Relaxed structures: InAlP2

In InAlP2, every Al atom was replaced by B or Ga. Each began in the structure of InAlP2, and the atoms and the lattice relaxed within its symmetry.

InAlP2 (P-4m2), relaxed in r2SCAN+D3(BJ) (VASP):
{"group": "P-4m2", "cell": {"a": 3.996, "c": 5.665}, "sites": [["Al", "1c", 0.5, 0.5, 0.5], ["In", "1a", 0, 0, 0], ["P", "2g", 0, 0.5, 0.2727]]}

InBP2 (P-4m2), relaxed in r2SCAN+D3(BJ) (VASP):
{"group": "P-4m2", "cell": {"a": 3.562, "c": 5.544}, "sites": [["B", "1c", 0.5, 0.5, 0.5], ["In", "1a", 0, 0, 0], ["P", "2g", 0, 0.5, 0.3102]]}

InGaP2 (P-4m2), held on the lattice of InAlP2, relaxed in r2SCAN (VASP):
{"group": "P-4m2", "cell": {"a": 4.013, "c": 5.688}, "sites": [["Ga", "1c", 0.5, 0.5, 0.5], ["In", "1a", 0, 0, 0], ["P", "2g", 0, 0.5, 0.2712]]}

InGaP2 (P-4m2), held on the lattice of InAlP2, relaxed in PBEsol (VASP):
{"group": "P-4m2", "cell": {"a": 4.008, "c": 5.664}, "sites": [["Ga", "1c", 0.5, 0.5, 0.5], ["In", "1a", 0, 0, 0], ["P", "2g", 0, 0.5, 0.2712]]}
